Relaxed structures: Sb4S3Se3

In Sb4S3Se3, one S atom in 12 (site 5 of 6) was replaced by P, Cl or As. All runs used one cell of 40 atoms, in which the atoms and the lattice relaxed.

Sb4S3Se3 (Pm), relaxed in PBE+D3(BJ) (VASP):
{"group": "Pm", "cell": {"a": 11.129, "b": 3.917, "c": 11.498, "beta": 90.13}, "sites": [["S", "1a", 0.0568, 0, 0.3763], ["S", "1a", 0.1272, 0, 0.0525], ["S", "1a", 0.364, 0, 0.5442], ["S", "1a", 0.817, 0, 0.2105], ["S", "1b", 0.2966, 0.5, 0.2863], ["S", "1b", 0.875, 0.5, 0.9577], ["Sb", "1a", 0.0334, 0, 0.8548], ["Sb", "1a", 0.4503, 0, 0.3434], ["Sb", "1a", 0.6859, 0, 0.0265], ["Sb", "1a", 0.8282, 0, 0.5135], ["Sb", "1b", 0.1714, 0.5, 0.4746], ["Sb", "1b", 0.329, 0.5, 0.9868], ["Sb", "1b", 0.5276, 0.5, 0.6457], ["Sb", "1b", 0.9719, 0.5, 0.1544], ["Se", "1a", 0.4477, 0, 0.8748], ["Se", "1a", 0.6922, 0, 0.7105], ["Se", "1b", 0.1959, 0.5, 0.7877], ["Se", "1b", 0.5607, 0.5, 0.1341], ["Se", "1b", 0.6244, 0.5, 0.4369], ["Se", "1b", 0.9449, 0.5, 0.6289]]}

P substituting for S (site 5 of 6) in Sb4S3Se3 (Pm), 1 in 12, relaxed in PBE+D3(BJ) (VASP):
40
Lattice="0 -7.8172 0 11.0067 0 -0.0579 -0.0599 3.9086 11.5714" pbc="T T T"
Sb 3.451 -5.856 0.297
Sb 3.451 -1.961 0.297
S 9.574 -5.86 0.538
S 9.574 -1.957 0.538
Se 4.858 0 1.546
Se 4.834 -3.909 1.551
Sb 0.307 -3.909 1.796
Sb 0.282 0 1.778
S 2.016 -5.87 2.433
S 2.016 -1.947 2.433
P 7.776 0 3.178
S 7.753 -3.909 3.278
Sb 6.121 -5.917 3.913
Sb 6.121 -1.9 3.913
S 10.373 -5.852 4.273
S 10.373 -1.966 4.273
Se 4.069 0 5.048
Se 3.955 -3.909 5.05
Sb 9.089 0 5.421
Sb 9.156 -3.909 5.463
Sb 1.877 -1.959 5.922
Sb 1.877 1.959 5.922
S 7.027 -1.944 6.26
S 7.027 1.944 6.26
Se 0.587 -3.909 7.312
Se 0.6 0 7.349
Sb 5.113 -3.909 7.393
Sb 5.194 0 7.423
Se 3.343 -1.925 8.228
Se 3.343 1.925 8.228
Se 8.753 -3.909 9.066
Se 8.745 0 9.066
Sb 10.554 -1.955 9.821
Sb 10.554 1.955 9.821
Se 5.976 -1.966 10.099
Se 5.976 1.966 10.099
S 1.298 -3.909 11.086
S 1.32 0 11.098
Sb 7.331 -3.909 11.421
Sb 7.293 0 11.378

Cl substituting for S (site 5 of 6) in Sb4S3Se3 (Pm), 1 in 12, relaxed in PBE+D3(BJ) (VASP):
40
Lattice="0 -7.87 0 11.1426 0 -0.0238 -0.0239 3.935 11.469" pbc="T T T"
Sb 3.496 -5.917 0.26
Sb 3.496 -1.953 0.26
S 9.722 -5.904 0.585
S 9.722 -1.966 0.585
Se 4.907 -3.935 1.495
Se 4.878 0 1.51
Sb 0.336 -3.935 1.763
Sb 0.321 0 1.761
S 2.05 -5.896 2.393
S 2.05 -1.974 2.393
Cl 7.922 0 3.22
S 7.798 -3.935 3.294
Sb 6.03 -5.819 3.973
Sb 6.03 -2.051 3.973
S 10.497 -5.903 4.329
S 10.497 -1.967 4.329
Se 4.237 -3.935 4.973
Se 4.157 0 4.982
Sb 9.207 -3.935 5.471
Sb 9.437 0 5.616
Sb 1.836 -5.857 5.82
Sb 1.836 -2.013 5.82
S 7.078 -1.964 6.231
S 7.078 1.964 6.231
Se 0.606 -3.935 7.231
Se 0.628 0 7.202
Sb 5.232 0 7.388
Sb 5.318 -3.935 7.451
Se 3.428 -1.989 8.087
Se 3.428 1.989 8.087
Se 8.916 -3.935 9.009
Se 8.921 0 9.012
Sb 10.719 -1.97 9.778
Sb 10.719 1.97 9.778
Se 6.125 -1.968 10.022
Se 6.125 1.968 10.022
S 1.368 -3.935 10.972
S 1.357 0 10.959
Sb 7.428 -3.935 11.307
Sb 7.441 0 11.332

As substituting for S (site 5 of 6) in Sb4S3Se3 (Pm), 1 in 12, relaxed in PBE+D3(BJ) (VASP):
40
Lattice="0 -7.8282 0 11.0208 0 -0.0564 -0.0587 3.9141 11.5968" pbc="T T T"
Sb 3.463 -5.866 0.3
Sb 3.463 -1.962 0.3
S 9.592 -5.872 0.531
S 9.592 -1.956 0.531
Se 4.864 0 1.546
Se 4.842 -3.914 1.557
Sb 0.308 -3.914 1.786
Sb 0.295 0 1.768
S 2.016 -5.875 2.429
S 2.016 -1.953 2.429
As 7.841 0 3.103
S 7.749 -3.914 3.299
Sb 6.109 -5.89 3.941
Sb 6.109 -1.938 3.941
S 10.381 -5.869 4.304
S 10.381 -1.959 4.304
Se 3.944 -3.914 5.076
Se 4.061 0 5.064
Sb 9.165 -3.914 5.487
Sb 9.128 0 5.503
Sb 1.88 -1.964 5.945
Sb 1.88 1.964 5.945
S 7.022 -1.95 6.281
S 7.022 1.95 6.281
Se 0.579 -3.914 7.328
Sb 5.117 -3.914 7.42
Se 0.604 0 7.37
Sb 5.19 0 7.437
Se 3.344 -1.931 8.244
Se 3.344 1.931 8.244
Se 8.777 -3.914 9.072
Se 8.763 0 9.095
Sb 10.576 -1.956 9.842
Sb 10.576 1.956 9.842
Se 5.985 -1.956 10.117
Se 5.985 1.956 10.117
S 1.308 -3.914 11.102
S 1.322 0 11.117
Sb 7.342 -3.914 11.405
Sb 7.309 0 11.406
